Crystal record: In3SbTeSe5 (Cm)

This crystal was built from Bi2Te3 (R-3m) by replacing 83.3% of the Te by Se in an ordered pattern, then replacing Bi by In, then replacing 25% of the In by Sb in an ordered pattern.

How was it computed?
r2SCAN+D3(BJ): meta-GGA DFT (our DFT code), gave the structure
HSE06+D3(BJ): hybrid DFT (our DFT code), relaxed for itself
rVV10: plane-wave DFT (our DFT code), relaxed for itself

Computing times, on virtual CPUs of a shared AMD EPYC server
Method | k-points | One run
r2SCAN+D3(BJ) (our DFT code) | 8×5×8 | 4.9 min on 2 CPUs
r2SCAN+D3(BJ) (VASP) | 8×5×8 | not given
rVV10 (our DFT code) | 8×5×8 | 3 min on 2 CPUs
HSE06+D3(BJ) (our DFT code) | 8×5×8 | 1.8 min on 16 CPUs
One run is the wall time to compute the 10-atom cell from scratch, at fixed geometry with those k-points, plus any analysis of its bands, orbitals and charges, which differs between methods.

Spin-orbit coupling is left out of the properties listed below, though the crystal holds Sb and Te. HSE06+D3(BJ) (our DFT code): In tests on layered crystals, this functional made a layer's own lattice about 1% too small, and put the layers about 3% too close.

Where are the atoms?
The crystal is monoclinic (Cm). Its primitive cell in POSCAR format:
In3SbTeSe5
1.0
-4.0328 0 0
0 -7.0118 0.1309
2.0164 1.0024 9.6839
Se Te Sb In
5 1 1 3
Direct
0.0082 0.0479 0.0165
0.4935 0.5271 0.987
0.8273 0.5916 0.6545
0.675 0.8777 0.35
0.1665 0.3882 0.333
0.331 0.1097 0.6621
0.097 0.6989 0.194
0.5975 0.1827 0.195
0.9123 0.3093 0.8245
0.3917 0.7668 0.7833

What does the calculation predict?
Band gap (eV): r2SCAN+D3(BJ) gives 0.47, HSE06+D3(BJ) gives 0.48, rVV10 gives 0.00
Volume per atom (Å³): r2SCAN+D3(BJ) gives 27.44, HSE06+D3(BJ) gives 25.69, rVV10 gives 28.44
Harmonic-mean electron mass (m_e): r2SCAN+D3(BJ) gives 0.199, HSE06+D3(BJ) gives 0.149

In r2SCAN+D3(BJ) the gap is nearly direct in this ordered cell; the valence edge is mainly Se p; the conduction edge is mainly In s and Se p. BEEF-vdW in the program VASP disagrees on the harmonic-mean electron mass, giving 0.318 m_e. r2SCAN+rVV10 in our DFT code has no result, as its electronic state failed the program's own checks.